Relaxed structures: Ga3Al3As2Sb4

In Ga3Al3As2Sb4, one Ga atom in 12 (site 2 of 3) was replaced by B or Sn. All runs used one cell of 48 atoms, in which the atoms and the lattice relaxed.

Ga3Al3As2Sb4 (P3m1), relaxed in SOGGA (VASP):
{"group": "P3m1", "cell": {"a": 4.216, "c": 20.85}, "sites": [["Al", "1a", 0, 0, 0.1631], ["Al", "1a", 0, 0, 0.8367], ["Al", "1c", "2/3", "1/3", 0.6622], ["As", "1a", 0, 0, 0.0446], ["As", "1a", 0, 0, 0.3712], ["Ga", "1a", 0, 0, 0.4887], ["Ga", "1c", "2/3", "1/3", 0.0103], ["Ga", "1c", "2/3", "1/3", 0.3367], ["Sb", "1a", 0, 0, 0.7091], ["Sb", "1c", "2/3", "1/3", 0.2099], ["Sb", "1c", "2/3", "1/3", 0.5346], ["Sb", "1c", "2/3", "1/3", 0.883]]}

Ga3Al3As2Sb4 (P3m1), relaxed in r2SCAN+rVV10+SOC (our DFT code):
{"group": "P3m1", "cell": {"a": 4.22, "c": 20.898}, "sites": [["Al", "1a", 0, 0, 0.1632], ["Al", "1a", 0, 0, 0.8366], ["Al", "1c", "2/3", "1/3", 0.6626], ["As", "1a", 0, 0, 0.0451], ["As", "1a", 0, 0, 0.3717], ["Ga", "1a", 0, 0, 0.4892], ["Ga", "1c", "2/3", "1/3", 0.0095], ["Ga", "1c", "2/3", "1/3", 0.3363], ["Sb", "1a", 0, 0, 0.709], ["Sb", "1c", "2/3", "1/3", 0.2095], ["Sb", "1c", "2/3", "1/3", 0.5352], ["Sb", "1c", "2/3", "1/3", 0.8824]]}

Ga3Al3As2Sb4 (P3m1), relaxed in HSE06 (our DFT code):
{"group": "P3m1", "cell": {"a": 4.232, "c": 20.961}, "sites": [["Al", "1a", 0, 0, 0.1635], ["Al", "1a", 0, 0, 0.8358], ["Al", "1c", "2/3", "1/3", 0.6632], ["As", "1a", 0, 0, 0.0451], ["As", "1a", 0, 0, 0.373], ["Ga", "1a", 0, 0, 0.4914], ["Ga", "1c", "2/3", "1/3", 0.0078], ["Ga", "1c", "2/3", "1/3", 0.336], ["Sb", "1a", 0, 0, 0.7086], ["Sb", "1c", "2/3", "1/3", 0.2089], ["Sb", "1c", "2/3", "1/3", 0.5358], ["Sb", "1c", "2/3", "1/3", 0.8811]]}

Ga3Al3As2Sb4 (P3m1), relaxed in HISS (our DFT code):
{"group": "P3m1", "cell": {"a": 4.207, "c": 20.869}, "sites": [["Al", "1a", 0, 0, 0.1641], ["Al", "1a", 0, 0, 0.8365], ["Al", "1c", "2/3", "1/3", 0.3371], ["As", "1a", 0, 0, 0.6271], ["As", "1a", 0, 0, 0.955], ["Ga", "1a", 0, 0, 0.509], ["Ga", "1c", "2/3", "1/3", 0.664], ["Ga", "1c", "2/3", "1/3", 0.9921], ["Sb", "1a", 0, 0, 0.2913], ["Sb", "1c", "2/3", "1/3", 0.1185], ["Sb", "1c", "2/3", "1/3", 0.4646], ["Sb", "1c", "2/3", "1/3", 0.7907]]}

B substituting for Ga (site 2 of 3) in Ga3Al3As2Sb4 (P3m1), 1 in 12, relaxed in r2SCAN (our DFT code):
{"group": "P3m1", "cell": {"a": 8.422, "c": 20.845}, "sites": [["Al", "1a", 0, 0, 0.1619], ["Al", "1a", 0, 0, 0.8371], ["Al", "1b", "1/3", "2/3", 0.3375], ["Al", "3d", 0.3263, 0.1632, 0.3411], ["Al", "3d", 0.5004, 0.0007, 0.1659], ["Al", "3d", 0.5007, 0.0014, 0.8349], ["As", "1a", 0, 0, 0.6146], ["As", "1a", 0, 0, 0.9554], ["As", "3d", 0.0005, 0.5002, 0.6278], ["As", "3d", 0.5001, 0.0002, 0.9538], ["B", "1a", 0, 0, 0.5112], ["Ga", "1b", "1/3", "2/3", 0.6634], ["Ga", "1b", "1/3", "2/3", 0.9906], ["Ga", "3d", 0.0006, 0.5003, 0.5103], ["Ga", "3d", 0.3293, 0.1647, 0.6601], ["Ga", "3d", 0.3348, 0.1674, 0.9904], ["Sb", "1a", 0, 0, 0.2892], ["Sb", "1b", "1/3", "2/3", 0.1193], ["Sb", "1b", "1/3", "2/3", 0.4644], ["Sb", "1b", "1/3", "2/3", 0.7901], ["Sb", "3d", 0.3044, 0.1522, 0.47], ["Sb", "3d", 0.3303, 0.1652, 0.788], ["Sb", "3d", 0.3354, 0.1677, 0.1181], ["Sb", "3d", 0.5018, 0.0036, 0.2944]]}

B substituting for Ga (site 2 of 3) in Ga3Al3As2Sb4 (P3m1), 1 in 12, relaxed in PBEsol (our DFT code):
{"group": "P3m1", "cell": {"a": 8.398, "c": 20.761}, "sites": [["Al", "1a", 0, 0, 0.1609], ["Al", "1a", 0, 0, 0.8376], ["Al", "1b", "1/3", "2/3", 0.3375], ["Al", "3d", 0.3247, 0.1624, 0.342], ["Al", "3d", 0.5003, 0.0006, 0.1664], ["Al", "3d", 0.5009, 0.0017, 0.8347], ["As", "1a", 0, 0, 0.6146], ["As", "1a", 0, 0, 0.9563], ["As", "3d", 0.0003, 0.5002, 0.6282], ["As", "3d", 0.5, 0.0001, 0.954], ["B", "1a", 0, 0, 0.5116], ["Ga", "1b", "1/3", "2/3", 0.6626], ["Ga", "1b", "1/3", "2/3", 0.9901], ["Ga", "3d", 0.0001, 0.5, 0.5104], ["Ga", "3d", 0.3287, 0.1644, 0.6593], ["Ga", "3d", 0.3352, 0.1676, 0.9898], ["Sb", "1a", 0, 0, 0.2883], ["Sb", "1b", "1/3", "2/3", 0.1191], ["Sb", "1b", "1/3", "2/3", 0.4645], ["Sb", "1b", "1/3", "2/3", 0.7896], ["Sb", "3d", 0.3022, 0.1511, 0.4708], ["Sb", "3d", 0.3297, 0.1648, 0.7873], ["Sb", "3d", 0.3364, 0.1682, 0.1177], ["Sb", "3d", 0.5023, 0.0046, 0.2949]]}

B substituting for Ga (site 2 of 3) in Ga3Al3As2Sb4 (P3m1), 1 in 12, relaxed in SOGGA (VASP):
{"group": "P3m1", "cell": {"a": 8.377, "c": 20.722}, "sites": [["Al", "1a", 0, 0, 0.1604], ["Al", "1a", 0, 0, 0.838], ["Al", "1b", "1/3", "2/3", 0.3378], ["Al", "3d", 0.3241, 0.162, 0.3425], ["Al", "3d", 0.5003, 0.0006, 0.1665], ["Al", "3d", 0.5009, 0.0018, 0.8348], ["As", "1a", 0, 0, 0.6149], ["As", "1a", 0, 0, 0.9567], ["As", "3d", 0, 0.5, 0.9541], ["As", "3d", 0.0002, 0.5001, 0.6284], ["B", "1a", 0, 0, 0.512], ["Ga", "1b", "1/3", "2/3", 0.6622], ["Ga", "1b", "1/3", "2/3", 0.9897], ["Ga", "3d", 0.3285, 0.1643, 0.659], ["Ga", "3d", 0.3355, 0.1678, 0.9893], ["Ga", "3d", 0.5001, 0.0001, 0.5106], ["Sb", "1a", 0, 0, 0.2878], ["Sb", "1b", "1/3", "2/3", 0.1186], ["Sb", "1b", "1/3", "2/3", 0.465], ["Sb", "1b", "1/3", "2/3", 0.7891], ["Sb", "3d", 0.302, 0.151, 0.4714], ["Sb", "3d", 0.3294, 0.1647, 0.7869], ["Sb", "3d", 0.3369, 0.1684, 0.1171], ["Sb", "3d", 0.5025, 0.0051, 0.2951]]}

B substituting for Ga (site 2 of 3) in Ga3Al3As2Sb4 (P3m1), 1 in 12, relaxed in r2SCAN+rVV10+SOC (our DFT code):
{"group": "P3m1", "cell": {"a": 8.387, "c": 20.781}, "sites": [["Al", "1a", 0, 0, 0.1617], ["Al", "1a", 0, 0, 0.8373], ["Al", "1b", "1/3", "2/3", 0.3377], ["Al", "3d", 0.3262, 0.1631, 0.3414], ["Al", "3d", 0.5003, 0.0007, 0.166], ["Al", "3d", 0.5007, 0.0014, 0.8349], ["As", "1a", 0, 0, 0.6147], ["As", "1a", 0, 0, 0.9556], ["As", "3d", 0.0004, 0.5002, 0.6279], ["As", "3d", 0.5001, 0.0002, 0.9538], ["B", "1a", 0, 0, 0.5113], ["Ga", "1b", "1/3", "2/3", 0.6632], ["Ga", "1b", "1/3", "2/3", 0.9906], ["Ga", "3d", 0.0003, 0.5002, 0.5104], ["Ga", "3d", 0.3291, 0.1645, 0.66], ["Ga", "3d", 0.3349, 0.1674, 0.9903], ["Sb", "1a", 0, 0, 0.289], ["Sb", "1b", "1/3", "2/3", 0.119], ["Sb", "1b", "1/3", "2/3", 0.4646], ["Sb", "1b", "1/3", "2/3", 0.7899], ["Sb", "3d", 0.3044, 0.1522, 0.4702], ["Sb", "3d", 0.3302, 0.1651, 0.7877], ["Sb", "3d", 0.3356, 0.1678, 0.1178], ["Sb", "3d", 0.5019, 0.0037, 0.2944]]}

B substituting for Ga (site 2 of 3) in Ga3Al3As2Sb4 (P3m1), 1 in 12, relaxed in HSE06 (our DFT code):
{"group": "P3m1", "cell": {"a": 8.408, "c": 20.839}, "sites": [["Al", "1a", 0, 0, 0.1625], ["Al", "1a", 0, 0, 0.8369], ["Al", "1b", "1/3", "2/3", 0.3368], ["Al", "3d", 0.3262, 0.1631, 0.3409], ["Al", "3d", 0.5004, 0.0008, 0.1666], ["Al", "3d", 0.5007, 0.0014, 0.8347], ["As", "1a", 0, 0, 0.6138], ["As", "1a", 0, 0, 0.9554], ["As", "3d", 0.0008, 0.5004, 0.6268], ["As", "3d", 0.5001, 0.0003, 0.9538], ["B", "1a", 0, 0, 0.5101], ["Ga", "1b", "1/3", "2/3", 0.6637], ["Ga", "1b", "1/3", "2/3", 0.992], ["Ga", "3d", 0.0008, 0.5004, 0.5085], ["Ga", "3d", 0.3296, 0.1648, 0.6602], ["Ga", "3d", 0.3347, 0.1674, 0.9918], ["Sb", "1a", 0, 0, 0.2895], ["Sb", "1b", "1/3", "2/3", 0.1202], ["Sb", "1b", "1/3", "2/3", 0.4636], ["Sb", "1b", "1/3", "2/3", 0.7905], ["Sb", "3d", 0.3032, 0.1516, 0.4697], ["Sb", "3d", 0.3303, 0.1652, 0.7882], ["Sb", "3d", 0.3354, 0.1677, 0.119], ["Sb", "3d", 0.5019, 0.0038, 0.2947]]}

B substituting for Ga (site 2 of 3) in Ga3Al3As2Sb4 (P3m1), 1 in 12, relaxed in HISS (our DFT code):
{"group": "P3m1", "cell": {"a": 8.361, "c": 20.751}, "sites": [["Al", "1a", 0, 0, 0.1625], ["Al", "1a", 0, 0, 0.8368], ["Al", "1b", "1/3", "2/3", 0.3371], ["Al", "3d", 0.3265, 0.1632, 0.341], ["Al", "3d", 0.5004, 0.0008, 0.1663], ["Al", "3d", 0.5007, 0.0014, 0.8347], ["As", "1a", 0, 0, 0.6143], ["As", "1a", 0, 0, 0.9554], ["As", "3d", 0.0008, 0.5004, 0.6269], ["As", "3d", 0.5001, 0.0003, 0.9539], ["B", "1a", 0, 0, 0.5105], ["Ga", "1b", "1/3", "2/3", 0.6636], ["Ga", "1b", "1/3", "2/3", 0.9918], ["Ga", "3d", 0.0007, 0.5003, 0.509], ["Ga", "3d", 0.3297, 0.1648, 0.6602], ["Ga", "3d", 0.3347, 0.1673, 0.9915], ["Sb", "1a", 0, 0, 0.2895], ["Sb", "1b", "1/3", "2/3", 0.1196], ["Sb", "1b", "1/3", "2/3", 0.4641], ["Sb", "1b", "1/3", "2/3", 0.7902], ["Sb", "3d", 0.304, 0.152, 0.47], ["Sb", "3d", 0.3304, 0.1652, 0.7879], ["Sb", "3d", 0.3352, 0.1676, 0.1185], ["Sb", "3d", 0.5018, 0.0036, 0.2946]]}

Sn substituting for Ga (site 2 of 3) in Ga3Al3As2Sb4 (P3m1), 1 in 12, relaxed in r2SCAN (our DFT code):
{"group": "P3m1", "cell": {"a": 8.516, "c": 21.017}, "sites": [["Al", "1a", 0, 0, 0.1631], ["Al", "1a", 0, 0, 0.8372], ["Al", "1b", "1/3", "2/3", 0.3359], ["Al", "3d", 0.0003, 0.5001, 0.8378], ["Al", "3d", 0.0004, 0.5002, 0.1617], ["Al", "3d", 0.3357, 0.1679, 0.3341], ["As", "1a", 0, 0, 0.6346], ["As", "1a", 0, 0, 0.9549], ["As", "3d", 0.0003, 0.5001, 0.9555], ["As", "3d", 0.0013, 0.5006, 0.6298], ["Ga", "1b", "1/3", "2/3", 0.6658], ["Ga", "1b", "1/3", "2/3", 0.9896], ["Ga", "3d", 0.0052, 0.5026, 0.5128], ["Ga", "3d", 0.3326, 0.1663, 0.99], ["Ga", "3d", 0.337, 0.1685, 0.6657], ["Sb", "1a", 0, 0, 0.2914], ["Sb", "1b", "1/3", "2/3", 0.117], ["Sb", "1b", "1/3", "2/3", 0.4638], ["Sb", "1b", "1/3", "2/3", 0.792], ["Sb", "3d", 0.0017, 0.5008, 0.2894], ["Sb", "3d", 0.3326, 0.1663, 0.1177], ["Sb", "3d", 0.3339, 0.1669, 0.7921], ["Sb", "3d", 0.3539, 0.177, 0.4618], ["Sn", "1a", 0, 0, 0.5091]]}

Sn substituting for Ga (site 2 of 3) in Ga3Al3As2Sb4 (P3m1), 1 in 12, relaxed in PBEsol (our DFT code):
{"group": "P3m1", "cell": {"a": 8.489, "c": 20.946}, "sites": [["Al", "1a", 0, 0, 0.1635], ["Al", "1a", 0, 0, 0.8371], ["Al", "1b", "1/3", "2/3", 0.3359], ["Al", "3d", 0, 0.5, 0.8378], ["Al", "3d", 0.0004, 0.5002, 0.1616], ["Al", "3d", 0.336, 0.168, 0.3342], ["As", "1a", 0, 0, 0.6345], ["As", "1a", 0, 0, 0.9552], ["As", "3d", 0.0001, 0.5, 0.9558], ["As", "3d", 0.0015, 0.5007, 0.6303], ["Ga", "1b", "1/3", "2/3", 0.666], ["Ga", "1b", "1/3", "2/3", 0.9893], ["Ga", "3d", 0.0059, 0.503, 0.5132], ["Ga", "3d", 0.3325, 0.1663, 0.9898], ["Ga", "3d", 0.3366, 0.1683, 0.6654], ["Sb", "1a", 0, 0, 0.2916], ["Sb", "1b", "1/3", "2/3", 0.1167], ["Sb", "1b", "1/3", "2/3", 0.4637], ["Sb", "1b", "1/3", "2/3", 0.7921], ["Sb", "3d", 0.0018, 0.5009, 0.2892], ["Sb", "3d", 0.3323, 0.1662, 0.1175], ["Sb", "3d", 0.3338, 0.1669, 0.7918], ["Sb", "3d", 0.3555, 0.1778, 0.4619], ["Sn", "1a", 0, 0, 0.5084]]}

Sn substituting for Ga (site 2 of 3) in Ga3Al3As2Sb4 (P3m1), 1 in 12, relaxed in SOGGA (VASP):
{"group": "P3m1", "cell": {"a": 8.468, "c": 20.901}, "sites": [["Al", "1a", 0, 0, 0.1636], ["Al", "1a", 0, 0, 0.8372], ["Al", "1b", "1/3", "2/3", 0.3362], ["Al", "3d", 0.0004, 0.5002, 0.1614], ["Al", "3d", 0.3364, 0.1682, 0.3345], ["Al", "3d", 0.5, 0.0001, 0.8379], ["As", "1a", 0, 0, 0.6345], ["As", "1a", 0, 0, 0.9553], ["As", "3d", 0.0016, 0.5008, 0.6306], ["As", "3d", 0.5, 0, 0.9559], ["Ga", "1b", "1/3", "2/3", 0.6659], ["Ga", "1b", "1/3", "2/3", 0.9889], ["Ga", "3d", 0.0061, 0.503, 0.5136], ["Ga", "3d", 0.3325, 0.1662, 0.9895], ["Ga", "3d", 0.3365, 0.1682, 0.6651], ["Sb", "1a", 0, 0, 0.2919], ["Sb", "1b", "1/3", "2/3", 0.1161], ["Sb", "1b", "1/3", "2/3", 0.4641], ["Sb", "1b", "1/3", "2/3", 0.7919], ["Sb", "3d", 0.0019, 0.501, 0.2891], ["Sb", "3d", 0.3321, 0.166, 0.117], ["Sb", "3d", 0.3338, 0.1669, 0.7914], ["Sb", "3d", 0.3562, 0.1781, 0.4623], ["Sn", "1a", 0, 0, 0.5084]]}

Sn substituting for Ga (site 2 of 3) in Ga3Al3As2Sb4 (P3m1), 1 in 12, relaxed in r2SCAN+rVV10+SOC (our DFT code):
{"group": "P3m1", "cell": {"a": 8.481, "c": 20.947}, "sites": [["Al", "1a", 0, 0, 0.1632], ["Al", "1a", 0, 0, 0.8372], ["Al", "1b", "1/3", "2/3", 0.3361], ["Al", "3d", 0.0002, 0.5001, 0.8378], ["Al", "3d", 0.0004, 0.5002, 0.1616], ["Al", "3d", 0.3358, 0.1679, 0.3342], ["As", "1a", 0, 0, 0.6347], ["As", "1a", 0, 0, 0.955], ["As", "3d", 0.0002, 0.5001, 0.9556], ["As", "3d", 0.0013, 0.5007, 0.6299], ["Ga", "1b", "1/3", "2/3", 0.6658], ["Ga", "1b", "1/3", "2/3", 0.9895], ["Ga", "3d", 0.0054, 0.5027, 0.513], ["Ga", "3d", 0.3326, 0.1663, 0.9899], ["Ga", "3d", 0.337, 0.1685, 0.6655], ["Sb", "1a", 0, 0, 0.2915], ["Sb", "1b", "1/3", "2/3", 0.1167], ["Sb", "1b", "1/3", "2/3", 0.4638], ["Sb", "1b", "1/3", "2/3", 0.7919], ["Sb", "3d", 0.0017, 0.5008, 0.2893], ["Sb", "3d", 0.3325, 0.1663, 0.1175], ["Sb", "3d", 0.3339, 0.1669, 0.7918], ["Sb", "3d", 0.3541, 0.1771, 0.4619], ["Sn", "1a", 0, 0, 0.5092]]}

Sn substituting for Ga (site 2 of 3) in Ga3Al3As2Sb4 (P3m1), 1 in 12, relaxed in HSE06 (our DFT code):
{"group": "P3m1", "cell": {"a": 8.53, "c": 20.962}, "sites": [["Al", "1a", 0, 0, 0.1631], ["Al", "1a", 0, 0, 0.8367], ["Al", "1b", "1/3", "2/3", 0.3356], ["Al", "3d", 0.0001, 0.5, 0.8374], ["Al", "3d", 0.0003, 0.5001, 0.1619], ["Al", "3d", 0.3354, 0.1677, 0.3342], ["As", "1a", 0, 0, 0.6348], ["As", "1a", 0, 0, 0.9551], ["As", "3d", 0.0009, 0.5004, 0.6298], ["As", "3d", 0.5, 0, 0.9555], ["Ga", "1b", "1/3", "2/3", 0.6654], ["Ga", "1b", "1/3", "2/3", 0.9896], ["Ga", "3d", 0.005, 0.5025, 0.5125], ["Ga", "3d", 0.3328, 0.1664, 0.9899], ["Ga", "3d", 0.3377, 0.1689, 0.665], ["Sb", "1a", 0, 0, 0.2916], ["Sb", "1b", "1/3", "2/3", 0.1175], ["Sb", "1b", "1/3", "2/3", 0.4636], ["Sb", "1b", "1/3", "2/3", 0.7925], ["Sb", "3d", 0.0014, 0.5007, 0.2898], ["Sb", "3d", 0.3327, 0.1663, 0.1181], ["Sb", "3d", 0.3339, 0.1669, 0.7921], ["Sb", "3d", 0.3527, 0.1764, 0.462], ["Sn", "1a", 0, 0, 0.5092]]}
